Relaxed structures from a DFT study of Mg on Si's site in Si3N4 (P63/m)

They can include metastable forms and reference structures, such as a clean host or a free molecule. Learned potentials proposed many of the starting structures, and made any amorphous part.

A periodic cell (MgN48Si35, charge -2), relaxed in r2SCAN:
84
Lattice="3.8028 -6.5866 5.8122 -7.6055 0 5.8122 -3.8028 -6.5866 -5.8122" pbc="T T T"
N -2.795 -8.743 -2.178
N -2.402 -4.588 -2.183
N -6.262 -6.429 -2.149
N -1.149 -11.018 -0.922
Si -3.573 -9.285 -0.721
N -5.17 -8.57 -0.722
N -8.986 -6.811 -0.744
N -1.454 -6.764 -0.735
Si -6.205 -5.441 -0.727
Si -1.586 -5.048 -0.736
N -4.783 -4.455 -0.671
N -1.373 -1.957 -0.736
Mg -0.274 -10.5 0.729
N -7.596 -8.78 0.708
N -2.775 -8.762 0.728
N 0.026 -8.582 0.739
Si -6.003 -8.111 0.731
Si -8.974 -7.725 0.728
Si -1.367 -7.709 0.731
N -6.191 -6.388 0.738
N -2.393 -4.583 0.736
Si -3.991 -3.919 0.742
N -3.798 -2.199 0.733
Si -2.211 -1.502 0.721
Si -2.445 -12.028 2.214
Si -5.418 -11.661 2.181
N -3.84 -10.994 2.161
Si -3.578 -9.287 2.176
N -5.17 -8.563 2.182
N -8.979 -6.808 2.199
N -1.469 -6.767 2.199
Si -6.209 -5.439 2.188
Si 1.407 -5.418 2.174
Si -9.174 -5.071 2.161
Si -1.577 -5.054 2.189
N -7.565 -4.392 2.221
N -4.796 -4.432 2.184
N 0.015 -4.378 2.186
Si -7.392 -2.68 2.181
Si 0.218 -2.661 2.182
N -1.372 -1.966 2.176
N -1.139 -11.037 2.376
N -6.228 -11.212 3.633
Si -7.833 -10.515 3.623
Si -0.229 -10.536 3.649
N -7.597 -8.788 3.625
N -2.794 -8.754 3.631
Si -6.009 -8.118 3.644
Si 1.57 -8.126 3.609
Si -1.382 -7.753 3.624
Si -8.976 -7.746 3.648
N -6.179 -6.385 3.641
N 1.331 -6.418 3.589
N -2.421 -4.603 3.639
Si -4.004 -3.914 3.622
N -6.577 -2.174 3.632
N -3.798 -2.212 3.608
Si -2.211 -1.536 3.64
Si -5.17 -1.162 3.627
N -0.013 -8.807 3.662
N -3.763 -10.98 5.046
Si 1.361 -5.441 5.042
Si -5.372 -11.661 5.101
Si -3.589 -9.269 5.08
N -5.155 -8.542 5.088
N -1.427 -6.802 5.084
Si -6.206 -5.415 5.083
Si -1.604 -5.078 5.091
N -7.592 -4.379 5.096
N -4.817 -4.383 5.06
N -0.034 -4.405 5.088
Si -7.393 -2.66 5.083
N -6.087 -11.258 6.537
N -2.774 -8.78 6.538
Si -6.019 -8.069 6.536
Si -1.38 -7.752 6.533
N 1.386 -6.377 6.533
N -6.1 -6.324 6.527
N -2.45 -4.637 6.532
Si -4.014 -3.906 6.518
N -6.585 -2.157 6.538
N -5.154 -8.539 7.988
N -1.42 -6.804 7.983
N -4.811 -4.389 7.951

A periodic cell (MgN48Si35, atomic moments summing to 1.4 μB), relaxed in r2SCAN:
84
Lattice="3.8028 -6.5866 5.8122 -7.6055 0 5.8122 -3.8028 -6.5866 -5.8122" pbc="T T T"
N -2.794 -8.755 -2.176
N -2.404 -4.596 -2.177
Si -4.026 -3.963 -2.157
N -6.256 -6.427 -2.149
N -1.137 -11.029 -0.913
Si -3.59 -9.29 -0.727
N -5.172 -8.568 -0.718
N -8.996 -6.815 -0.739
N -1.445 -6.767 -0.735
Si -6.201 -5.447 -0.726
Si -1.584 -5.038 -0.724
N -4.791 -4.443 -0.677
N -1.382 -1.967 -0.739
Mg -0.275 -10.517 0.73
N -7.594 -8.779 0.738
N -2.77 -8.783 0.728
N 0.031 -8.563 0.73
Si -6.004 -8.106 0.731
Si -8.978 -7.74 0.727
Si -1.438 -7.672 0.732
N -6.194 -6.383 0.739
N -2.4 -4.588 0.737
Si -3.994 -3.917 0.742
N -3.8 -2.199 0.702
Si -2.211 -1.511 0.721
Si -2.455 -12.044 2.216
Si -5.419 -11.669 2.172
N -3.838 -10.995 2.171
Si -3.59 -9.29 2.181
N -5.174 -8.561 2.184
N -8.989 -6.812 2.196
N -1.453 -6.768 2.197
Si -6.2 -5.435 2.187
Si 1.407 -5.405 2.18
Si -9.156 -5.083 2.192
Si -1.577 -5.041 2.19
N -7.568 -4.391 2.224
N -4.8 -4.422 2.183
N 0.015 -4.379 2.182
Si -7.383 -2.68 2.184
Si 0.212 -2.662 2.178
N -1.378 -1.971 2.177
N -1.132 -11.047 2.367
N -6.227 -11.212 3.629
Si -7.825 -10.528 3.614
N -2.796 -8.759 3.63
N -0.016 -8.806 3.569
Si -5.998 -8.1 3.638
Si 1.582 -8.117 3.615
Si -9 -7.745 3.645
Si -1.398 -7.744 3.628
N -6.18 -6.379 3.643
N 1.339 -6.416 3.589
N -2.423 -4.609 3.635
Si -4.003 -3.912 3.622
N -6.586 -2.168 3.632
N -3.8 -2.21 3.613
Si -2.212 -1.538 3.641
Si -5.174 -1.166 3.624
N -7.6 -8.784 3.709
N -3.767 -10.979 5.044
Si 1.348 -5.452 5.047
Si -5.356 -11.677 5.071
Si -3.583 -9.27 5.082
N -5.164 -8.553 5.086
N -1.419 -6.805 5.082
Si -6.2 -5.399 5.076
Si -1.606 -5.079 5.086
N -7.594 -4.378 5.094
N -4.814 -4.377 5.062
N -0.031 -4.408 5.088
Si -7.394 -2.657 5.084
N -6.063 -11.25 6.537
N -2.78 -8.777 6.538
Si -5.945 -8.023 6.536
Si -1.381 -7.751 6.533
N 1.397 -6.379 6.534
N -6.104 -6.313 6.527
N -2.445 -4.637 6.53
Si -4.009 -3.905 6.517
N -6.591 -2.157 6.538
N -5.165 -8.555 7.986
N -1.416 -6.805 7.982
N -4.809 -4.381 7.954

A periodic cell (MgN48Si35, charge -1, atomic moments summing to 0.7 μB), relaxed in r2SCAN:
84
Lattice="3.8028 -6.5866 5.8122 -7.6055 0 5.8122 -3.8028 -6.5866 -5.8122" pbc="T T T"
N -2.794 -8.742 -2.177
N -2.395 -4.597 -2.183
Si -4.025 -3.968 -2.17
N -6.253 -6.431 -2.15
N -1.153 -11.016 -0.916
Si -3.582 -9.294 -0.728
N -5.17 -8.574 -0.72
N -8.979 -6.813 -0.743
N -1.433 -6.766 -0.735
Si -6.198 -5.444 -0.729
Si -1.577 -5.038 -0.733
N -4.778 -4.45 -0.679
N -1.373 -1.964 -0.738
Mg -0.267 -10.559 0.729
N -7.592 -8.78 0.736
N -2.777 -8.77 0.727
N 0.033 -8.581 0.724
Si -6 -8.108 0.731
Si -8.971 -7.726 0.727
Si -1.431 -7.68 0.728
N -6.181 -6.387 0.737
N -2.39 -4.592 0.737
Si -3.986 -3.923 0.738
N -3.793 -2.204 0.705
Si -2.206 -1.504 0.721
Si -2.447 -12.037 2.214
Si -5.416 -11.667 2.18
N -3.838 -10.998 2.16
Si -3.583 -9.297 2.182
N -5.171 -8.566 2.184
N -8.969 -6.81 2.201
N -1.44 -6.772 2.194
Si -6.199 -5.436 2.184
Si 1.412 -5.407 2.183
Si -9.161 -5.072 2.161
Si -1.568 -5.045 2.189
N -7.558 -4.394 2.224
N -4.789 -4.429 2.181
N 0.022 -4.377 2.186
Si -7.377 -2.687 2.181
Si 0.219 -2.658 2.179
N -1.372 -1.972 2.175
N -1.145 -11.034 2.372
N -6.222 -11.213 3.635
Si -7.826 -10.534 3.632
N -2.794 -8.751 3.63
N -0.007 -8.808 3.575
Si -5.991 -8.104 3.641
Si 1.587 -8.118 3.615
Si -1.389 -7.75 3.627
Si -8.987 -7.744 3.643
N -6.171 -6.38 3.642
N 1.337 -6.418 3.589
N -2.42 -4.617 3.635
Si -3.998 -3.916 3.622
N -6.578 -2.17 3.632
N -3.793 -2.215 3.608
Si -2.208 -1.538 3.639
Si -5.165 -1.164 3.627
N -7.591 -8.786 3.715
N -3.756 -10.983 5.042
Si 1.358 -5.445 5.047
Si -5.361 -11.665 5.101
Si -3.576 -9.278 5.083
N -5.149 -8.543 5.086
N -1.416 -6.809 5.082
Si -6.198 -5.404 5.078
Si -1.603 -5.083 5.09
N -7.586 -4.378 5.098
N -4.81 -4.38 5.064
N -0.034 -4.409 5.089
Si -7.386 -2.658 5.085
N -6.071 -11.246 6.538
N -2.77 -8.778 6.538
Si -5.941 -8.037 6.536
Si -1.374 -7.754 6.535
N 1.389 -6.381 6.533
N -6.106 -6.32 6.53
N -2.448 -4.646 6.531
Si -4.005 -3.906 6.521
N -6.582 -2.153 6.539
N -5.152 -8.544 7.989
N -1.412 -6.807 7.983
N -4.804 -4.382 7.956

A periodic cell (MgN96Si71, charge -2), relaxed in r2SCAN:
168
Lattice="0 13.1731 0 11.4083 6.5866 0 -3.8028 6.5866 -11.6244" pbc="T T T"
N -2.299 8.5 -10.899
N 1.022 10.979 -10.899
N 3.799 10.981 -10.896
Si -2.218 11.699 -10.9
Si 5.386 11.684 -10.9
Si 2.41 12.011 -10.901
N -2.298 13.448 -10.905
N 5.183 13.394 -10.902
N 1.332 15.122 -10.903
Si -0.226 15.867 -10.903
Mg 7.32 15.853 -10.899
N -2.792 17.61 -10.899
N -0.001 17.575 -10.902
N 4.821 17.586 -10.899
N 7.63 17.772 -10.894
Si 1.595 18.24 -10.897
Si -1.379 18.628 -10.899
Si 6.231 18.636 -10.897
N 1.415 19.966 -10.893
N 5.192 21.759 -10.895
Si 3.601 22.438 -10.893
Si -1.583 8.105 -9.462
Si -2.413 14.352 -9.453
Si 2.18 14.683 -9.455
N 3.751 15.357 -9.455
Si 4.022 17.063 -9.45
N -1.38 6.368 -9.425
N 0.027 8.781 -9.402
Si 0.202 10.493 -9.445
N -1.358 11.23 -9.446
N 6.221 11.22 -9.442
N 2.365 12.957 -9.447
Si 5.154 14.328 -9.409
N -1.029 15.393 -9.441
N 2.429 17.784 -9.447
N 6.137 19.582 -9.426
Si 1.388 20.914 -9.438
Si 6.014 21.294 -9.439
N 2.802 21.919 -9.444
N 7.606 21.975 -9.442
Si 7.809 23.693 -9.445
N 6.455 15.325 -9.243
Si -1.377 5.432 -7.984
N -2.42 8.563 -7.985
Si 3.589 9.252 -7.989
N 1.018 10.993 -7.989
N 3.788 10.962 -7.993
Si 5.374 11.645 -7.984
Si -2.226 11.65 -8.01
Si 2.415 12.013 -7.992
N 5.127 13.342 -7.958
N -2.405 13.385 -8.009
N 1.36 15.132 -7.994
Si 7.37 15.822 -7.969
Si -0.21 15.859 -7.996
N 0.006 17.568 -7.978
N 4.801 17.597 -7.988
N 7.596 17.56 -7.961
Si 1.6 18.234 -7.992
Si 6.216 18.6 -7.998
N 1.422 19.958 -7.985
N 5.184 21.753 -7.982
N 8.618 24.179 -7.986
N -1.027 15.347 -6.561
Si 8.983 20.91 -6.553
N -1.407 6.381 -6.53
Si 1.376 7.736 -6.535
Si -1.597 8.108 -6.544
N 0.001 8.779 -6.524
N 2.783 8.75 -6.537
Si 0.201 10.497 -6.545
Si 7.811 10.501 -6.537
N -1.38 11.206 -6.547
N 6.223 11.197 -6.534
N 2.379 12.964 -6.54
Si 5.186 14.322 -6.534
Si 2.212 14.691 -6.548
N 6.595 15.326 -6.479
N 3.803 15.366 -6.543
Si 4.012 17.082 -6.542
N 2.425 17.783 -6.533
N 6.188 19.553 -6.537
Si 6.014 21.276 -6.538
N 7.604 21.957 -6.539
N -0.003 4.386 -5.095
Si 1.588 5.06 -5.082
Si -1.383 5.429 -5.082
N 1.407 6.786 -5.082
N 5.175 8.556 -5.086
Si 3.59 9.257 -5.089
N 1.012 10.996 -5.091
N 3.796 10.973 -5.095
N 8.617 11.002 -5.085
Si 5.388 11.652 -5.082
Si 2.415 12.016 -5.091
N 5.202 13.372 -5.074
N 1.38 15.144 -5.099
N 8.99 15.146 -5.077
Si -0.21 15.839 -5.114
Si 7.4 15.837 -5.06
N 4.816 17.581 -5.086
N 7.601 17.558 -5.07
Si 9.191 18.239 -5.096
Si 6.218 18.599 -5.088
N 9.001 19.96 -5.104
N -1.012 15.328 -3.693
N 2.426 4.618 -3.63
N 6.181 6.377 -3.638
Si 1.378 7.738 -3.63
Si 6.011 8.101 -3.632
N 0.002 8.784 -3.63
N 2.777 8.764 -3.64
N 7.6 8.781 -3.64
Si 0.206 10.501 -3.636
Si 7.813 10.497 -3.63
N 6.224 11.192 -3.635
N 2.393 12.968 -3.644
N 9.995 12.967 -3.632
Si 5.183 14.322 -3.626
Si 2.205 14.697 -3.633
Si 9.821 14.691 -3.63
N 6.59 15.335 -3.613
N 3.804 15.363 -3.647
Si 4.008 17.081 -3.633
N 10.029 17.788 -3.641
Si 8.987 20.911 -3.646
Si -0.236 2.65 -2.204
N -0.008 4.387 -2.208
Si 1.579 5.061 -2.169
Si 6.218 5.426 -2.184
N 1.409 6.799 -2.175
N 5.159 8.544 -2.188
Si 3.59 9.271 -2.194
N 1.014 11.006 -2.187
N 3.808 10.979 -2.204
N 8.603 11.014 -2.185
Si 5.401 11.651 -2.176
Si 2.426 12.018 -2.19
Si 10.021 12.014 -2.171
N 5.224 13.373 -2.175
N 1.381 15.145 -2.189
N 8.991 15.167 -2.184
Si 7.395 15.838 -2.169
N 7.59 17.549 -2.175
N 4.82 17.579 -2.187
Si 9.176 18.232 -2.192
N 8.93 19.929 -2.222
N 10.255 8.743 -0.931
Si 8.956 7.742 -0.77
N 3.83 15.367 -0.77
Si 4.006 3.907 -0.73
N 2.445 4.643 -0.731
N 6.168 6.37 -0.73
Si 1.39 7.767 -0.73
Si 5.981 8.095 -0.726
N 0.001 8.803 -0.73
N 2.775 8.807 -0.745
N 7.552 8.77 -0.728
Si 0.204 10.52 -0.728
Si 7.825 10.476 -0.724
N 6.23 11.196 -0.725
N 2.422 12.954 -0.75
N 9.942 12.995 -0.743
Si 5.191 14.328 -0.725
Si 2.22 14.691 -0.712
Si 9.818 14.707 -0.728
N 6.606 15.332 -0.716
N 10.025 17.807 -0.733

A periodic cell (MgN96Si71, atomic moments summing to 1.4 μB), relaxed in r2SCAN:
168
Lattice="0 13.1731 0 11.4083 6.5866 0 -3.8028 6.5866 -11.6244" pbc="T T T"
N -2.276 8.507 -10.897
N 1.022 10.979 -10.899
N 3.801 10.977 -10.899
Si -2.144 11.739 -10.9
Si 5.388 11.67 -10.9
Si 2.418 12.01 -10.902
N 5.185 13.387 -10.901
N -2.305 13.453 -10.904
N 1.34 15.121 -10.903
Mg 7.322 15.811 -10.899
Si -0.219 15.865 -10.902
N -2.79 17.605 -10.9
N 0.005 17.572 -10.899
N 4.827 17.566 -10.898
N 7.634 17.772 -10.897
Si 1.595 18.24 -10.897
Si -1.375 18.615 -10.898
Si 6.165 18.668 -10.895
N 1.413 19.967 -10.894
N 5.192 21.751 -10.895
Si 3.601 22.437 -10.894
N -1.358 11.221 -9.451
Si 2.179 14.677 -9.452
N 3.754 15.354 -9.452
N -1.384 6.363 -9.426
Si -1.565 8.091 -9.441
N 0.03 8.779 -9.399
Si 0.219 10.488 -9.441
N 6.222 11.212 -9.442
N 2.374 12.954 -9.449
Si 5.14 14.311 -9.407
Si -2.408 14.363 -9.444
N -1.022 15.391 -9.439
Si 4.011 17.056 -9.441
N 2.431 17.788 -9.445
N 6.151 19.579 -9.431
Si 1.396 20.91 -9.436
Si 6.018 21.307 -9.437
N 2.803 21.92 -9.445
N 7.609 21.973 -9.444
Si 7.811 23.694 -9.445
N 6.458 15.31 -9.25
N 7.599 17.557 -8.052
Si -1.379 5.425 -7.979
N -2.417 8.557 -7.981
Si 3.591 9.249 -7.987
N 1.017 10.995 -7.988
N 3.79 10.958 -7.993
Si 5.377 11.637 -7.982
Si -2.211 11.66 -8.007
Si 2.42 12.011 -7.992
N 5.133 13.337 -7.957
N -2.399 13.385 -8.009
N 1.364 15.13 -7.992
Si 7.376 15.804 -7.967
Si -0.204 15.857 -7.992
N 0.009 17.567 -7.97
N 4.804 17.587 -7.987
Si 1.601 18.236 -7.988
Si 6.204 18.601 -7.996
N 1.423 19.958 -7.985
N 5.184 21.742 -7.983
N 8.619 24.175 -7.986
N -1.385 11.198 -6.553
N -1.022 15.349 -6.556
N -1.403 6.374 -6.526
Si 1.382 7.734 -6.534
Si -1.592 8.099 -6.535
N 2.785 8.749 -6.538
N 0.002 8.776 -6.528
Si 0.203 10.495 -6.542
Si 7.812 10.498 -6.536
N 6.225 11.192 -6.533
N 2.384 12.96 -6.541
Si 5.186 14.317 -6.53
Si 2.214 14.684 -6.546
N 6.595 15.33 -6.486
N 3.805 15.363 -6.54
Si 4.008 17.077 -6.535
N 2.425 17.782 -6.53
N 6.195 19.546 -6.543
Si 8.988 20.912 -6.548
Si 6.017 21.274 -6.536
N 7.607 21.952 -6.541
N -0.001 4.384 -5.064
Si 1.59 5.062 -5.079
Si -1.385 5.424 -5.078
N 1.41 6.786 -5.081
N 5.177 8.549 -5.088
Si 3.593 9.254 -5.09
N 1.011 10.995 -5.092
N 3.799 10.97 -5.092
N 8.619 10.997 -5.083
Si 5.39 11.648 -5.081
Si 2.417 12.012 -5.091
N 5.207 13.369 -5.074
N 1.382 15.142 -5.097
N 8.989 15.137 -5.076
Si -0.205 15.835 -5.109
Si 7.402 15.834 -5.062
N 4.814 17.581 -5.085
N 7.603 17.556 -5.101
Si 9.194 18.237 -5.097
Si 6.218 18.597 -5.089
N 9.01 19.957 -5.104
N -1.01 15.331 -3.684
N 2.421 4.614 -3.623
N 6.188 6.372 -3.64
Si 1.383 7.741 -3.634
Si 6.013 8.097 -3.635
N 0.003 8.779 -3.63
N 2.782 8.762 -3.64
N 7.604 8.776 -3.639
Si 0.206 10.498 -3.639
Si 7.811 10.491 -3.634
N 6.228 11.191 -3.634
N 2.394 12.963 -3.644
N 10.001 12.959 -3.624
Si 5.186 14.32 -3.627
Si 2.21 14.687 -3.639
Si 9.823 14.687 -3.63
N 6.589 15.336 -3.617
N 3.805 15.363 -3.642
Si 4.008 17.081 -3.632
N 10.027 17.78 -3.644
Si 8.988 20.906 -3.647
Si -0.228 2.632 -2.204
Si 1.592 5.073 -2.17
Si 6.222 5.425 -2.187
N 1.41 6.799 -2.175
N 5.163 8.541 -2.189
Si 3.595 9.269 -2.195
N 1.013 11.003 -2.189
N 3.811 10.979 -2.199
N 8.608 11.002 -2.182
Si 5.403 11.651 -2.179
Si 2.425 12.011 -2.194
Si 10.008 12.015 -2.171
N 5.226 13.372 -2.176
N 1.386 15.143 -2.19
N 8.99 15.155 -2.183
Si 7.396 15.835 -2.174
N 7.592 17.545 -2.184
N 4.818 17.583 -2.187
Si 9.179 18.224 -2.195
N 8.935 19.924 -2.221
N -0.006 4.384 -2.119
N 10.26 8.725 -0.923
Si 8.943 7.725 -0.77
N 3.832 15.367 -0.772
Si 4.022 3.902 -0.733
N 2.445 4.635 -0.726
N 6.178 6.368 -0.731
Si 1.395 7.778 -0.738
Si 5.982 8.091 -0.729
N 0.003 8.8 -0.729
N 2.782 8.804 -0.743
N 7.557 8.767 -0.726
Si 0.206 10.521 -0.73
Si 7.814 10.469 -0.73
N 6.233 11.2 -0.723
N 2.418 12.949 -0.746
N 9.955 12.992 -0.735
Si 5.199 14.323 -0.727
Si 2.237 14.678 -0.73
Si 9.821 14.72 -0.729
N 6.606 15.333 -0.718
N 10.025 17.799 -0.734

A periodic cell (MgN96Si71, charge -1, atomic moments summing to 0.7 μB), relaxed in r2SCAN:
168
Lattice="0 13.1731 0 11.4083 6.5866 0 -3.8028 6.5866 -11.6244" pbc="T T T"
N -2.283 8.511 -10.898
N 1.025 10.979 -10.899
N 3.801 10.978 -10.899
Si -2.145 11.732 -10.9
Si 5.386 11.68 -10.901
Si 2.416 12.011 -10.901
N -2.313 13.45 -10.904
N 5.183 13.391 -10.902
N 1.331 15.119 -10.904
Mg 7.323 15.781 -10.899
Si -0.223 15.868 -10.902
N -2.792 17.611 -10.899
N -0.001 17.574 -10.899
N 4.814 17.581 -10.899
N 7.631 17.76 -10.9
Si 1.593 18.24 -10.897
Si -1.377 18.626 -10.898
Si 6.164 18.663 -10.897
N 1.416 19.965 -10.894
N 5.19 21.753 -10.895
Si 3.599 22.437 -10.894
Si -1.574 8.1 -9.459
Si 2.176 14.679 -9.454
N 3.748 15.355 -9.456
N -1.38 6.366 -9.424
N 0.031 8.779 -9.4
Si 0.218 10.485 -9.443
N -1.354 11.23 -9.448
N 6.22 11.216 -9.443
N 2.368 12.955 -9.448
Si 5.145 14.32 -9.408
Si -2.411 14.363 -9.445
N -1.026 15.391 -9.439
Si 4.011 17.056 -9.443
N 2.427 17.784 -9.445
N 6.157 19.58 -9.432
Si 1.392 20.91 -9.438
Si 6.018 21.306 -9.439
N 2.803 21.918 -9.445
N 7.608 21.977 -9.444
Si 7.809 23.699 -9.446
N 6.443 15.328 -9.246
Si -1.377 5.43 -7.982
N -2.418 8.561 -7.986
Si 3.589 9.25 -7.99
N 1.017 10.996 -7.989
N 3.789 10.959 -7.994
Si 5.374 11.643 -7.984
Si -2.212 11.662 -8.008
Si 2.419 12.014 -7.992
N 5.129 13.34 -7.957
N -2.401 13.389 -8.007
N 1.36 15.13 -7.993
Si 7.372 15.807 -7.977
Si -0.206 15.859 -7.992
N 0.006 17.568 -7.97
N 4.798 17.599 -7.988
N 7.601 17.562 -8.049
Si 1.599 18.235 -7.99
Si 6.205 18.601 -7.998
N 1.423 19.958 -7.985
N 5.183 21.742 -7.984
N 8.618 24.179 -7.987
N -1.384 11.203 -6.552
N -1.024 15.351 -6.555
N -1.404 6.378 -6.527
Si 1.378 7.736 -6.536
Si -1.594 8.105 -6.541
N 0.001 8.779 -6.525
N 2.784 8.75 -6.538
Si 0.203 10.495 -6.544
Si 7.811 10.502 -6.537
N 6.223 11.195 -6.535
N 2.381 12.964 -6.54
Si 5.186 14.323 -6.535
Si 2.213 14.689 -6.547
N 6.596 15.333 -6.487
N 3.804 15.367 -6.545
Si 4.008 17.081 -6.537
N 2.423 17.783 -6.53
N 6.196 19.549 -6.543
Si 8.986 20.916 -6.546
Si 6.017 21.276 -6.537
N 7.606 21.957 -6.541
N -0.002 4.386 -5.066
Si 1.589 5.063 -5.079
Si -1.384 5.427 -5.08
N 1.408 6.787 -5.081
N 5.176 8.552 -5.089
Si 3.591 9.257 -5.091
N 1.01 10.998 -5.092
N 3.797 10.972 -5.095
N 8.617 11.002 -5.084
Si 5.388 11.653 -5.083
Si 2.416 12.016 -5.091
N 5.207 13.373 -5.076
N 1.382 15.144 -5.097
N 8.99 15.14 -5.076
Si -0.205 15.837 -5.108
Si 7.402 15.835 -5.063
N 4.814 17.584 -5.085
N 7.602 17.559 -5.098
Si 9.193 18.24 -5.096
Si 6.218 18.599 -5.089
N 9.008 19.961 -5.102
N -1.01 15.334 -3.684
N 2.422 4.617 -3.624
N 6.187 6.375 -3.64
Si 1.38 7.743 -3.634
Si 6.012 8.1 -3.634
N 0.002 8.783 -3.628
N 2.779 8.764 -3.641
N 7.602 8.78 -3.639
Si 0.206 10.501 -3.637
Si 7.809 10.496 -3.633
N 6.223 11.192 -3.635
N 2.394 12.967 -3.644
N 10.001 12.963 -3.625
Si 5.184 14.322 -3.627
Si 2.208 14.694 -3.634
Si 9.822 14.69 -3.63
N 6.589 15.338 -3.616
N 3.805 15.364 -3.645
Si 4.009 17.079 -3.632
N 10.027 17.784 -3.643
Si 8.988 20.912 -3.643
Si -0.233 2.634 -2.194
Si 1.592 5.074 -2.169
Si 6.221 5.426 -2.186
N 1.409 6.802 -2.175
N 5.159 8.541 -2.19
Si 3.592 9.271 -2.195
N 1.013 11.007 -2.188
N 3.808 10.979 -2.201
N 8.602 11.014 -2.184
Si 5.4 11.651 -2.178
Si 2.426 12.017 -2.191
Si 10.01 12.016 -2.171
N 5.226 13.372 -2.177
N 1.384 15.146 -2.186
N 8.989 15.157 -2.182
Si 7.395 15.837 -2.172
N 7.591 17.546 -2.183
N 4.819 17.582 -2.186
Si 9.176 18.23 -2.193
N 8.932 19.928 -2.222
N -0.004 4.389 -2.119
N 10.244 8.744 -0.927
Si 8.947 7.734 -0.769
N 3.833 15.366 -0.77
Si 4.022 3.898 -0.73
N 2.45 4.644 -0.728
N 6.172 6.369 -0.731
Si 1.392 7.777 -0.736
Si 5.978 8.092 -0.727
N 0.002 8.804 -0.728
N 2.778 8.805 -0.743
N 7.55 8.768 -0.726
Si 0.205 10.525 -0.729
Si 7.814 10.469 -0.73
N 6.229 11.196 -0.724
N 2.423 12.953 -0.748
N 9.959 12.994 -0.736
Si 5.195 14.325 -0.726
Si 2.228 14.686 -0.713
Si 9.82 14.72 -0.728
N 6.606 15.333 -0.718
N 10.024 17.804 -0.734

A periodic cell (MgN48Si35, net moment 2 μB), relaxed in HSE06:
84
Lattice="3.8028 -6.5866 5.8122 -7.6055 0 5.8122 -3.8028 -6.5866 -5.8122" pbc="T T T"
N -2.8 -8.751 -2.175
N -2.399 -4.594 -2.173
N -6.271 -6.428 -2.142
N -1.122 -11.06 -0.913
Si -3.589 -9.294 -0.726
N -5.173 -8.57 -0.717
N -9.01 -6.811 -0.738
N -1.446 -6.76 -0.73
Si -6.194 -5.449 -0.723
Si -1.582 -5.03 -0.717
N -4.79 -4.439 -0.678
N -1.388 -1.968 -0.743
Mg -0.314 -10.507 0.728
N -7.598 -8.777 0.737
N -2.778 -8.773 0.731
N 0.034 -8.563 0.73
Si -6.004 -8.113 0.732
Si -8.977 -7.742 0.728
Si -1.456 -7.661 0.733
N -6.194 -6.388 0.74
N -2.401 -4.589 0.741
Si -3.995 -3.914 0.742
N -3.8 -2.2 0.705
Si -2.213 -1.509 0.721
Si -2.452 -12.049 2.214
Si -5.413 -11.663 2.16
N -3.834 -10.996 2.17
Si -3.59 -9.293 2.185
N -5.179 -8.564 2.19
N -8.999 -6.814 2.2
N -1.456 -6.762 2.193
Si -6.19 -5.441 2.185
Si 1.405 -5.4 2.186
Si -9.128 -5.097 2.236
Si -1.576 -5.034 2.194
N -7.565 -4.392 2.213
N -4.801 -4.419 2.183
N 0.015 -4.374 2.182
Si -7.378 -2.676 2.18
Si 0.209 -2.657 2.179
N -1.38 -1.969 2.179
N -1.116 -11.079 2.364
N -6.217 -11.205 3.621
Si -0.231 -10.55 3.646
Si -7.831 -10.529 3.623
N -2.794 -8.755 3.631
N -0.017 -8.81 3.552
Si -6.008 -8.107 3.643
Si 1.572 -8.123 3.609
Si -1.389 -7.746 3.621
N -6.181 -6.38 3.643
N 1.334 -6.422 3.583
N -2.423 -4.605 3.637
Si -4.002 -3.91 3.625
N -6.588 -2.166 3.63
N -3.804 -2.207 3.616
Si -2.214 -1.538 3.643
Si -5.176 -1.166 3.616
N -7.604 -8.784 3.723
Si -9 -7.754 3.659
Si -5.328 -11.685 5.025
Si 1.355 -5.459 5.047
N -3.765 -10.976 5.06
Si -3.575 -9.264 5.082
N -5.165 -8.558 5.095
N -1.418 -6.807 5.076
Si -6.202 -5.395 5.075
Si -1.603 -5.079 5.084
N -7.593 -4.374 5.09
N -4.817 -4.374 5.062
N -0.028 -4.41 5.087
Si -7.399 -2.654 5.083
N -6.054 -11.264 6.538
N -2.778 -8.771 6.538
Si -5.929 -8.001 6.536
Si -1.373 -7.747 6.529
N 1.382 -6.386 6.534
N -6.096 -6.303 6.529
N -2.445 -4.635 6.524
Si -4.009 -3.906 6.518
N -6.593 -2.15 6.536
N -5.167 -8.565 7.976
N -1.419 -6.803 7.98
N -4.809 -4.378 7.956
